Relaxed structures from a DFT study of SiGe (F-43m) with N on 3.12% of the Si sites (7.3×10²⁰ cm⁻³); ordered alloy, periodic array of neutral dopants, at the undoped r2SCAN lattice

They can include metastable forms, forms that only their symmetry keeps from distorting, and reference structures, such as a clean host or a free molecule. Many lattices were held, and may come from another functional.

A doped cell (32 Ge, 1 N and 31 Si atoms), relaxed in r2SCAN on the undoped crystal's lattice:
64
Lattice="11.0936 0 0 0 11.0936 0 0 0 11.0936" pbc="T T T"
Ge 0 0 0
Ge 5.55 0.024 0.024
Ge 2.798 2.776 0.024
Ge 8.322 2.771 0
Ge 5.545 5.549 0
Ge 11.069 5.544 0.024
Ge 2.774 8.32 0
Ge 8.317 8.296 0.024
Si 1.393 1.388 1.388
Si 6.943 1.439 1.439
Si 4.212 4.17 1.439
Si 9.655 4.15 1.439
Si 1.381 6.932 1.388
Si 6.924 6.881 1.439
Si 4.161 9.713 1.388
Si 9.706 9.701 1.388
Ge 2.798 0.024 2.776
Ge 8.322 0 2.771
Ge 0 2.771 2.771
Ge 2.773 5.549 2.771
Ge 5.545 8.32 2.771
Ge 11.069 8.296 2.776
Ge 5.697 2.924 2.924
Ge 8.17 5.397 2.924
Si 4.212 1.439 4.17
Si 9.655 1.439 4.15
Si 1.387 4.16 4.16
N 6.933 4.16 4.16
Si 4.212 6.881 4.15
Si 9.655 6.881 4.17
Si 1.387 9.707 4.16
Si 6.933 9.707 4.16
Ge 8.17 2.924 5.397
Ge 5.697 5.397 5.397
Ge 5.545 0 5.549
Ge 11.069 0.024 5.544
Ge 2.773 2.771 5.549
Ge 0 5.549 5.549
Ge 2.798 8.296 5.544
Ge 8.322 8.32 5.549
Si 1.381 1.388 6.932
Si 6.924 1.439 6.881
Si 4.212 4.15 6.881
Si 9.655 4.17 6.881
Si 1.393 6.932 6.932
Si 6.943 6.881 6.881
Si 4.161 9.701 6.932
Si 9.706 9.713 6.932
Ge 2.774 0 8.32
Ge 8.317 0.024 8.296
Ge 5.545 2.771 8.32
Ge 11.069 2.776 8.296
Ge 2.798 5.544 8.296
Ge 8.322 5.549 8.32
Ge 0 8.32 8.32
Ge 5.55 8.296 8.296
Si 4.161 1.388 9.713
Si 9.706 1.388 9.701
Si 1.387 4.16 9.707
Si 6.933 4.16 9.707
Si 4.161 6.932 9.701
Si 9.706 6.932 9.713
Si 1.387 9.707 9.707
Si 6.933 9.707 9.707
